Relaxed structures: CoCu

In CoCu, every Co atom was replaced by Ni, Ru, Rh or Ir. Each began in the structure of CoCu, and the atoms and the lattice relaxed within its symmetry.

RuCu (P-6m2), relaxed in PBE (Quantum ESPRESSO):
{"group": "P-6m2", "cell": {"a": 2.637, "c": 4.365}, "sites": [["Cu", "1e", "2/3", "1/3", 0], ["Ru", "1b", 0, 0, 0.5]]}

IrCu (P-6m2), held on the lattice of CoCu, relaxed in PBE (Quantum ESPRESSO):
{"group": "P-6m2", "cell": {"a": 2.496, "c": 4.244}, "sites": [["Cu", "1e", "2/3", "1/3", 0], ["Ir", "1b", 0, 0, 0.5]]}
